Computed properties of RuBiSe (P21/c)

RuBiSe was modelled from RuAsSe (P21/c) by replacing As by Bi.

r2SCAN: meta-GGA DFT (our DFT code), gave the structure
HSE06: hybrid DFT (VASP), at the r2SCAN geometry
PBEsol: plane-wave DFT (our DFT code), relaxed for itself

Computing times, on virtual CPUs of a shared AMD EPYC server
Method | k-points | One run
r2SCAN (our DFT code) | 5×5×5 | 95 s on 1 CPU
PBEsol (our DFT code) | 5×5×5 | 56 s on 1 CPU
mBEEF (VASP) | 5×5×5 | not given
r2SCAN+D3(BJ)-ATM (our DFT code) | 5×5×5 | 43 s on 1 CPU
PBE0 (our DFT code) | 3×3×3 | 60 s on 2 CPUs
HSE06 (VASP) | 3×3×3 | not given
One run is the wall time to compute the 12-atom cell from scratch, at fixed geometry with those k-points, plus any analysis of its bands, orbitals and charges, which differs between methods.

Spin-orbit coupling is left out of the properties listed below, though the crystal holds Bi. For the thermal conductivity, force constants were fitted to randomly displaced supercells, with k-meshes of their own, for the phonons' Boltzmann equation with three-phonon, four-phonon and isotope scattering. The crystal is perfect, ordered and at its 0 K volume, and conduction and scattering by electrons are left out. With r2SCAN or PBEsol, half of about 90 measured crystals came within a fifth and nine in ten within a factor of 2, not counting the softest and most anharmonic, for which no value is given. A learned potential lacks long-range dipole forces, and is typically 10 to 25% from DFT.

Monoclinic, P21/c (No. 14), with a = 6.549 Å, b = 6.445 Å, c = 6.567 Å, β = 113.3°
Bi 4e (0.355, 0.638, 0.125)
Se 4e (0.147, 0.365, 0.324)
Ru 4e (0.203, 0.012, 0.198)

At 0 K, r2SCAN finds no imaginary vibration at the zone centre.

Property | Method and value
Band gap (eV) | r2SCAN gives 0.51, HSE06 gives 0.95, PBEsol gives 0.31
Formation energy (eV/atom) | r2SCAN gives −0.300, PBEsol gives −0.275
Volume per atom (Å³) | r2SCAN gives 21.21, PBEsol gives 20.71
Mean lattice thermal conductivity at 300 K (W/(m K)) | r2SCAN gives 11.2

In r2SCAN the gap is indirect; the conduction edge is mainly Ru d. PBE0 typically makes a semiconductor's gap 0.5 eV too wide. The hybrid PBE0 in our DFT code disagrees on the band gap, giving 1.51 eV.